Trigonal KMoOsO6 from first principles

KMoOsO6 was built from KCrOsO6 (P312) by replacing Cr by Mo, then rearranging the Mo and Os atoms into a pattern of space group P-31m.

VASP relaxed the cell in r2SCAN, with PBE PAW potentials (O, K_sv, Mo_sv, Os), a 520 eV cutoff, Gaussian smearing of 0.1 eV. That geometry also served for the hybrid HSE06 (VASP).

Computing times, on virtual CPUs of a shared AMD EPYC server
Method | k-points | One run
r2SCAN (VASP) | 7×7×3 | not given
r2SCAN (GPAW) | 7×7×3 | 2 h on 8 CPUs
HSE06 (VASP) | 4×4×2 | not given
One run is the wall time to compute the 18-atom cell from scratch, at fixed geometry with those k-points, plus any analysis of its bands, orbitals and charges, which differs between methods.

A machine-learned potential finds that this structure, once disturbed, distorts and gains at least 16 meV per atom. r2SCAN tends to overstate a metal's moments. The density of states is a broadened average over interpolated bands, and can be 20% or more from the value at the Fermi level itself. The spins were started parallel, and another order may lie lower. A review of the runs doubts the band gap and spin moment per atom from HSE06 (VASP), as a missing or small moment may come from starting with too little spin, or none.

The crystal is trigonal (P-31m). Its primitive cell in POSCAR format:
KMoOsO6
1.0
5.3017 0 0
-2.6508 4.5914 0
0 0 11.3946
O K Mo Os
12 2 2 2
Direct
0.4044 0.9992 0.3447
0.3893 0.9992 0.8399
0.9996 0.404 0.3447
0.9996 0.3889 0.8399
0.5947 0.5943 0.3447
0.6098 0.6094 0.8399
0.9996 0.5943 0.1553
0.9996 0.6094 0.6601
0.5947 0.9992 0.1553
0.6098 0.9992 0.6601
0.4044 0.404 0.1553
0.3893 0.3889 0.6601
0.9996 0.9992 0.9972
0.9996 0.9992 0.5028
0.3329 0.6658 0.25
0.6662 0.3325 0.25
0.3329 0.6658 0.75
0.6662 0.3325 0.75

Property | r2SCAN | HSE06
Formation energy (eV/atom) | −1.669 | n/a
Spin moment per atom (μB) | 0.09 | 0.00
Volume per atom (Å³) | 15.41 | n/a
Density of states within 0.4 eV of E_F (states/eV per atom) | 0.40 | n/a

It has no band gap in r2SCAN, and the states at the Fermi level are mainly Os d and Mo d. With 9×9×4 k-points in place of 7×7×3, r2SCAN converged to another spin state.

At 0 K, the machine-learned potential CHGNet 0.3.0 finds it unstable, with imaginary vibration at the zone centre (down to 62i cm⁻¹). In r2SCAN another ordering, of space group P312, lies 14 meV/atom lower.